Relaxed structures: Fe3Co2Ni

In Fe3Co2Ni, every Ni atom was replaced by Mn, Pd or Pt. Each began in the structure of Fe3Co2Ni, and the atoms and the lattice relaxed within its symmetry.

Fe3Co2Ni (P-3m1), spin-polarized, relaxed in r2SCAN (VASP):
{"group": "P-3m1", "cell": {"a": 4.015, "c": 4.914}, "sites": [["Co", "2d", "1/3", "2/3", 0.1704], ["Fe", "1a", 0, 0, 0], ["Fe", "2d", "1/3", "2/3", 0.6716], ["Ni", "1b", 0, 0, 0.5]]}

Fe3Co2Mn (P-3m1), spin-polarized, relaxed in r2SCAN (VASP):
{"group": "P-3m1", "cell": {"a": 4.059, "c": 4.931}, "sites": [["Co", "2d", "1/3", "2/3", 0.1733], ["Fe", "1a", 0, 0, 0], ["Fe", "2d", "1/3", "2/3", 0.6781], ["Mn", "1b", 0, 0, 0.5]]}

Fe3Co2Pd (P-3m1), spin-polarized, unstable to distortion according to a learned potential, relaxed in r2SCAN (VASP):
{"group": "P-3m1", "cell": {"a": 4.102, "c": 5.076}, "sites": [["Co", "2d", "1/3", "2/3", 0.1703], ["Fe", "1a", 0, 0, 0], ["Fe", "2d", "1/3", "2/3", 0.6947], ["Pd", "1b", 0, 0, 0.5]]}

Fe3Co2Pd (P-3m1), spin-polarized, unstable to distortion according to a learned potential, relaxed in PBEsol (VASP):
{"group": "P-3m1", "cell": {"a": 4.034, "c": 5.028}, "sites": [["Co", "2d", "1/3", "2/3", 0.1765], ["Fe", "1a", 0, 0, 0], ["Fe", "2d", "1/3", "2/3", 0.7034], ["Pd", "1b", 0, 0, 0.5]]}

Fe3Co2Pt (P-3m1), spin-polarized, unstable to distortion according to a learned potential, relaxed in r2SCAN (VASP):
{"group": "P-3m1", "cell": {"a": 4.12, "c": 5.073}, "sites": [["Co", "2d", "1/3", "2/3", 0.1721], ["Fe", "1a", 0, 0, 0], ["Fe", "2d", "1/3", "2/3", 0.6951], ["Pt", "1b", 0, 0, 0.5]]}

Fe3Co2Pt (P-3m1), held on the lattice of Fe3Co2Ni, spin-polarized, relaxed in r2SCAN (VASP):
{"group": "P-3m1", "cell": {"a": 4.014, "c": 4.914}, "sites": [["Co", "2d", "1/3", "2/3", 0.1744], ["Fe", "1a", 0, 0, 0], ["Fe", "2d", "1/3", "2/3", 0.6966], ["Pt", "1b", 0, 0, 0.5]]}

Fe3Co2Pt (P-3m1), held on the lattice of Fe3Co2Ni, spin-polarized, relaxed in PBEsol (VASP):
{"group": "P-3m1", "cell": {"a": 3.957, "c": 4.846}, "sites": [["Co", "2d", "1/3", "2/3", 0.1913], ["Fe", "1a", 0, 0, 0], ["Fe", "2d", "1/3", "2/3", 0.7127], ["Pt", "1b", 0, 0, 0.5]]}
